Zr2BiSb (R3m)

Zr2BiSb was modelled from Zr2BiAs (R3m) by replacing As by Sb.

r2SCAN: meta-GGA DFT (our DFT code), gave the structure
HSE06: hybrid DFT (our DFT code), relaxed for itself
PBEsol: plane-wave DFT (our DFT code), relaxed for itself
HISS+SOC: hybrid DFT (our DFT code), relaxed for itself

Computing times, on virtual CPUs of a shared Intel Xeon server
Method | k-points | One run
r2SCAN (our DFT code) | 12×12×12 | 3.4 min on 2 CPUs
PBEsol (our DFT code) | 12×12×12 | 3.6 min on 1 CPU
OFR2 (VASP) | 12×12×12 | not given
r2SCAN+SOC (our DFT code) | 12×12×12 | 3.5 min on 4 CPUs
HSE06 (our DFT code) | 10×10×10 | 3.1 min on 8 CPUs
HISS+SOC (our DFT code) | 10×10×10 | 11 min on 16 CPUs
One run is the wall time to compute the 4-atom cell from scratch, at fixed geometry with those k-points, plus any analysis of its bands, orbitals and charges, which differs between methods.

The Fermi velocity is from interpolated bands, which at times puts it 10 to 20% too low. HSE06 tends to make a metal's bands too wide and its moments too large, so a GGA is often nearer to measurement. HISS+SOC tends to make a metal's bands too wide and its moments too large, so a GGA is often nearer to measurement. HISS is a doubly range-separated hybrid on PBE, with exact exchange only at middle range. The density of states is a broadened average over interpolated bands, and can be 20% or more from the value at the Fermi level itself.

data_Zr2BiSb
_symmetry_space_group_name_H-M 'R3m'
_symmetry_Int_Tables_number 160
_cell_length_a 4.088
_cell_length_b 4.088
_cell_length_c 21.397
_cell_angle_alpha 90
_cell_angle_beta 90
_cell_angle_gamma 120
loop_
_atom_site_label
_atom_site_fract_x
_atom_site_fract_y
_atom_site_fract_z
Sb1 0 0 0.4014
Zr1 0 0 0.9924
Zr2 0 0 0.812
Bi1 0 0 0.5701

At 0 K, r2SCAN finds no imaginary vibration at the zone centre, though the machine-learned potential PET-MAD-S 1.6 finds it unstable, with imaginary vibration in a supercell of 16 atoms (down to 28i cm⁻¹).

Property | r2SCAN | HSE06 | PBEsol | HISS+SOC
Formation energy (eV/atom) | −0.581 | −0.600 | −0.520 | n/a
Volume per atom (Å³) | 25.81 | 25.34 | 24.96 | 25.19
Density of states at E_F (states/eV per atom) | 0.29 | 0.19 | 0.30 | 0.16
Highest phonon at Γ (cm⁻¹) | 212 | n/a | 219 | n/a
Mean Fermi velocity (10⁵ m/s) | 2.9 | 3.1 | 3.0 | 3.1

It has no band gap in r2SCAN, and the states at the Fermi level are mainly Zr d. It has none in HSE06 or HISS+SOC either.